Relaxed structures: ZrCuGa

One point defect at a time was put into ZrCuGa: Cu vacancy; Ga vacancy; Cu-on-Ga antisite. The perfect cell has 24 atoms. Its lattice was held, and the atoms relaxed.

ZrCuGa (Imm2), relaxed in r2SCAN:
{"group": "Imm2", "cell": {"a": 4.171, "b": 6.495, "c": 7.25}, "sites": [["Cu", "4d", 0, 0.2095, 0.3545], ["Ga", "4d", 0, 0.2726, 0.686], ["Zr", "2a", 0, 0, 0.9986], ["Zr", "2b", 0, 0.5, 0.0462]]}

ZrCuGa (Imm2), relaxed in PBEsol:
{"group": "Imm2", "cell": {"a": 4.146, "b": 6.428, "c": 7.207}, "sites": [["Cu", "4d", 0, 0.2078, 0.3547], ["Ga", "4d", 0, 0.2746, 0.6858], ["Zr", "2a", 0, 0, 0.9969], ["Zr", "2b", 0, 0.5, 0.0481]]}

A neutral Cu vacancy in ZrCuGa (Imm2), 24-atom cell, relaxed in r2SCAN:
23
Lattice="-4.171 -6.4953 0 -4.171 6.4953 0 4.171 0 -7.2496" pbc="T T T"
Zr 0 -6.473 -7.236
Cu -2.087 -1.874 -6.202
Cu 2.087 -1.874 -6.202
Cu -2.08 1.881 -6.201
Cu 2.08 1.881 -6.201
Ga -4.171 -1.74 -4.997
Ga 0 -1.67 -4.962
Ga 0 1.678 -4.972
Ga -4.171 1.756 -4.945
Zr -2.153 0.013 -3.898
Zr 2.153 0.013 -3.898
Zr -2.044 -3.239 -3.658
Zr -2.127 3.256 -3.658
Cu -4.171 -1.763 -2.582
Cu 0 -1.312 -2.56
Cu 0 1.523 -2.555
Ga -6.243 -1.435 -1.361
Ga -2.099 -1.435 -1.361
Ga -6.212 1.483 -1.376
Ga -2.13 1.483 -1.376
Zr -4.171 -3.256 -0.257
Zr -4.171 3.264 -0.332
Zr -4.171 -0.007 -0.037

A neutral Cu vacancy in ZrCuGa (Imm2), 24-atom cell, relaxed in PBEsol:
23
Lattice="-4.1464 -6.4281 0 -4.1464 6.4281 0 4.1464 0 -7.2074" pbc="T T T"
Zr -4.146 0.017 -7.169
Cu -2.072 -1.865 -6.168
Cu 2.072 -1.865 -6.168
Cu -2.067 1.867 -6.168
Cu 2.067 1.867 -6.168
Ga -4.146 -1.763 -4.97
Ga 0 -1.668 -4.929
Ga 0 1.686 -4.937
Ga -4.146 1.764 -4.915
Zr -2.149 0.012 -3.894
Zr 2.149 0.012 -3.894
Zr -2.032 -3.203 -3.618
Zr -2.115 3.225 -3.618
Cu -4.146 -1.696 -2.565
Cu 0 -1.279 -2.546
Cu 0 1.463 -2.538
Ga -6.209 -1.407 -1.35
Ga -2.084 -1.407 -1.35
Ga -6.172 1.45 -1.37
Ga -2.121 1.45 -1.37
Zr -4.146 3.23 -0.357
Zr -4.146 -3.223 -0.278
Zr -4.146 -0.007 -0.017

A neutral Ga vacancy in ZrCuGa (Imm2), 24-atom cell, relaxed in r2SCAN:
23
Lattice="-4.171 -6.4953 0 -4.171 6.4953 0 4.171 0 -7.2496" pbc="T T T"
Zr -4.171 0.008 -7.167
Cu -2.072 -1.922 -6.188
Cu 2.072 -1.922 -6.188
Cu -2.132 1.921 -6.17
Cu 2.132 1.921 -6.17
Ga -4.171 -1.83 -4.961
Ga 0 -1.585 -4.975
Ga 0 1.727 -4.958
Zr -2.162 0.016 -3.977
Zr 2.162 0.016 -3.977
Zr -1.998 -3.282 -3.662
Zr -2.173 3.214 -3.662
Cu -4.171 -1.401 -2.58
Cu 0 -1.368 -2.576
Cu -4.171 1.37 -2.586
Cu 0 1.365 -2.571
Ga -6.264 -1.472 -1.358
Ga -2.078 -1.472 -1.358
Ga -6.278 1.459 -1.346
Ga -2.064 1.459 -1.346
Zr -4.171 -3.241 -0.304
Zr -4.171 3.243 -0.33
Zr -4.171 -0.002 -0.015

A neutral Ga vacancy in ZrCuGa (Imm2), 24-atom cell, relaxed in PBEsol:
23
Lattice="-4.1464 -6.4281 0 -4.1464 6.4281 0 4.1464 0 -7.2074" pbc="T T T"
Zr -4.146 0.014 -7.102
Cu -2.064 -1.901 -6.155
Cu 2.064 -1.901 -6.155
Cu -2.124 1.91 -6.132
Cu 2.124 1.91 -6.132
Ga -4.146 -1.839 -4.929
Ga 0 -1.584 -4.946
Ga 0 1.712 -4.928
Zr -2.157 0.016 -3.968
Zr 2.157 0.016 -3.968
Zr -1.973 -3.252 -3.634
Zr -2.173 3.176 -3.634
Cu -4.146 -1.393 -2.565
Cu 0 -1.323 -2.561
Cu -4.146 1.337 -2.572
Cu 0 1.358 -2.559
Ga -6.23 -1.444 -1.351
Ga -2.063 -1.444 -1.351
Ga -6.244 1.436 -1.337
Ga -2.049 1.436 -1.337
Zr -4.146 -3.206 -0.305
Zr -4.146 3.208 -0.341
Zr -4.146 -0.002 -0.007

A neutral Cu-on-Ga antisite in ZrCuGa (Imm2), 24-atom cell, relaxed in r2SCAN:
24
Lattice="-4.171 -6.4953 0 -4.171 6.4953 0 4.171 0 -7.2496" pbc="T T T"
Zr -4.171 0.025 -7.165
Zr 0 -0.002 -7.234
Cu -2.091 -1.888 -6.191
Cu 2.091 -1.888 -6.191
Cu -2.077 1.883 -6.198
Cu 2.077 1.883 -6.198
Ga -4.171 -1.877 -4.959
Ga 0 -1.773 -4.964
Ga 0 1.79 -4.96
Cu -4.171 1.91 -4.99
Zr -2.143 0.031 -3.994
Zr 2.143 0.031 -3.994
Zr -2.036 -3.278 -3.618
Zr -2.135 3.217 -3.618
Cu -4.171 -1.382 -2.572
Cu 0 -1.301 -2.572
Cu -4.171 1.338 -2.58
Cu 0 1.348 -2.569
Ga -6.26 -1.472 -1.354
Ga -2.082 -1.472 -1.354
Ga -6.266 1.452 -1.352
Ga -2.076 1.452 -1.352
Zr -4.171 3.236 -0.374
Zr -4.171 -3.265 -0.295

A neutral Cu-on-Ga antisite in ZrCuGa (Imm2), 24-atom cell, relaxed in PBEsol:
24
Lattice="-4.1464 -6.4281 0 -4.1464 6.4281 0 4.1464 0 -7.2074" pbc="T T T"
Zr 0 -0.003 -7.177
Zr -4.146 0.026 -7.1
Cu -2.078 -1.879 -6.157
Cu 2.078 -1.879 -6.157
Cu -2.063 1.88 -6.164
Cu 2.063 1.88 -6.164
Cu -4.146 1.909 -4.959
Ga -4.146 -1.87 -4.93
Ga 0 -1.768 -4.933
Ga 0 1.773 -4.929
Zr -2.135 0.031 -3.99
Zr 2.135 0.031 -3.99
Zr -2.026 -3.245 -3.583
Zr -2.12 3.183 -3.583
Cu -4.146 -1.367 -2.557
Cu 0 -1.281 -2.559
Cu -4.146 1.315 -2.565
Cu 0 1.333 -2.556
Ga -6.225 -1.437 -1.344
Ga -2.068 -1.437 -1.344
Ga -6.231 1.417 -1.342
Ga -2.062 1.417 -1.342
Zr -4.146 3.202 -0.386
Zr -4.146 -3.231 -0.306
